Relaxed structures: Ge

In pure Ge, one Ge atom in 36 was replaced by Cl or Pt. All runs used one cell of 36 atoms, in which the atoms and the lattice relaxed.

Ge (P63/mmc), relaxed in r2SCAN+SOC:
{"group": "P6_3/mmc", "cell": {"a": 3.996, "c": 6.598}, "sites": [["Ge", "4f", "1/3", "2/3", 0.5629]]}

Cl substituting for Ge in Ge (P63/mmc), 1 in 36, relaxed in r2SCAN:
{"group": "R3m", "cell": {"a": 11.962, "c": 20.184}, "sites": [["Cl", "3a", 0, 0, 0.9522], ["Ge", "3a", 0, 0, 0.0622], ["Ge", "3a", 0, 0, 0.2434], ["Ge", "3a", 0, 0, 0.3668], ["Ge", "3a", 0, 0, 0.5726], ["Ge", "3a", 0, 0, 0.6959], ["Ge", "9b", 0.218, 0.436, 0.7493], ["Ge", "9b", 0.2199, 0.1099, 0.8584], ["Ge", "9b", 0.2202, 0.4404, 0.8712], ["Ge", "9b", 0.2207, 0.4414, 0.4037], ["Ge", "9b", 0.2215, 0.4431, 0.1987], ["Ge", "9b", 0.2218, 0.4435, 0.0749], ["Ge", "18c", 0.003, 0.3363, 0.6981], ["Ge", "18c", 0.0077, 0.3372, 0.575]]}

Cl substituting for Ge in Ge (P63/mmc), 1 in 36, relaxed in PBEsol:
{"group": "R3m", "cell": {"a": 11.921, "c": 20.185}, "sites": [["Cl", "3a", 0, 0, 0.954], ["Ge", "3a", 0, 0, 0.065], ["Ge", "3a", 0, 0, 0.2436], ["Ge", "3a", 0, 0, 0.3668], ["Ge", "3a", 0, 0, 0.5712], ["Ge", "3a", 0, 0, 0.6939], ["Ge", "9b", 0.2098, 0.1049, 0.8581], ["Ge", "9b", 0.2174, 0.4348, 0.7505], ["Ge", "9b", 0.2199, 0.4398, 0.8723], ["Ge", "9b", 0.2211, 0.4422, 0.4031], ["Ge", "9b", 0.2211, 0.4423, 0.1982], ["Ge", "9b", 0.2216, 0.4432, 0.0747], ["Ge", "18c", 0.0036, 0.3366, 0.6978], ["Ge", "18c", 0.0106, 0.3384, 0.5748]]}

Cl substituting for Ge in Ge (P63/mmc), 1 in 36, relaxed in r2SCAN+SOC:
{"group": "R3m", "cell": {"a": 11.961, "c": 20.184}, "sites": [["Cl", "3a", 0, 0, 0.9523], ["Ge", "3a", 0, 0, 0.0623], ["Ge", "3a", 0, 0, 0.2434], ["Ge", "3a", 0, 0, 0.3668], ["Ge", "3a", 0, 0, 0.5726], ["Ge", "3a", 0, 0, 0.6959], ["Ge", "9b", 0.218, 0.436, 0.7493], ["Ge", "9b", 0.2197, 0.1099, 0.8584], ["Ge", "9b", 0.2202, 0.4403, 0.8712], ["Ge", "9b", 0.2207, 0.4414, 0.4037], ["Ge", "9b", 0.2215, 0.443, 0.1987], ["Ge", "9b", 0.2218, 0.4435, 0.0749], ["Ge", "18c", 0.003, 0.3363, 0.6981], ["Ge", "18c", 0.0078, 0.3372, 0.5749]]}

Pt substituting for Ge in Ge (P63/mmc), 1 in 36, relaxed in r2SCAN:
{"group": "R3m", "cell": {"a": 12.001, "c": 19.773}, "sites": [["Ge", "3a", 0, 0, 0.0296], ["Ge", "3a", 0, 0, 0.243], ["Ge", "3a", 0, 0, 0.3678], ["Ge", "3a", 0, 0, 0.5774], ["Ge", "3a", 0, 0, 0.7023], ["Ge", "9b", 0.219, 0.1095, 0.8695], ["Ge", "9b", 0.2211, 0.1105, 0.0755], ["Ge", "9b", 0.2212, 0.1106, 0.5345], ["Ge", "9b", 0.2219, 0.4438, 0.4111], ["Ge", "9b", 0.2219, 0.111, 0.41], ["Ge", "9b", 0.2222, 0.1111, 0.2011], ["Ge", "18c", 0.0001, 0.3334, 0.0346], ["Ge", "18c", 0.0004, 0.3336, 0.5765], ["Pt", "3a", 0, 0, 0.908]]}

Pt substituting for Ge in Ge (P63/mmc), 1 in 36, relaxed in PBEsol:
{"group": "R3m", "cell": {"a": 11.995, "c": 19.747}, "sites": [["Ge", "3a", 0, 0, 0.029], ["Ge", "3a", 0, 0, 0.2429], ["Ge", "3a", 0, 0, 0.3678], ["Ge", "3a", 0, 0, 0.5776], ["Ge", "3a", 0, 0, 0.7026], ["Ge", "9b", 0.2182, 0.1091, 0.8697], ["Ge", "9b", 0.2207, 0.1104, 0.0755], ["Ge", "9b", 0.2211, 0.1105, 0.5346], ["Ge", "9b", 0.2218, 0.4436, 0.4112], ["Ge", "9b", 0.2219, 0.111, 0.4099], ["Ge", "9b", 0.2222, 0.4443, 0.8678], ["Ge", "18c", 0.0001, 0.3334, 0.0346], ["Ge", "18c", 0.0005, 0.3336, 0.5764], ["Pt", "3a", 0, 0, 0.9078]]}

Pt substituting for Ge in Ge (P63/mmc), 1 in 36, relaxed in r2SCAN+SOC:
{"group": "R3m", "cell": {"a": 11.998, "c": 19.77}, "sites": [["Ge", "3a", 0, 0, 0.0294], ["Ge", "3a", 0, 0, 0.243], ["Ge", "3a", 0, 0, 0.3678], ["Ge", "3a", 0, 0, 0.5774], ["Ge", "3a", 0, 0, 0.7022], ["Ge", "9b", 0.2186, 0.1093, 0.8695], ["Ge", "9b", 0.221, 0.1105, 0.0756], ["Ge", "9b", 0.2213, 0.1106, 0.5345], ["Ge", "9b", 0.2219, 0.4438, 0.4111], ["Ge", "9b", 0.222, 0.111, 0.41], ["Ge", "9b", 0.2222, 0.1111, 0.2011], ["Ge", "18c", 0.0001, 0.3334, 0.0346], ["Ge", "18c", 0.0004, 0.3336, 0.5765], ["Pt", "3a", 0, 0, 0.9079]]}
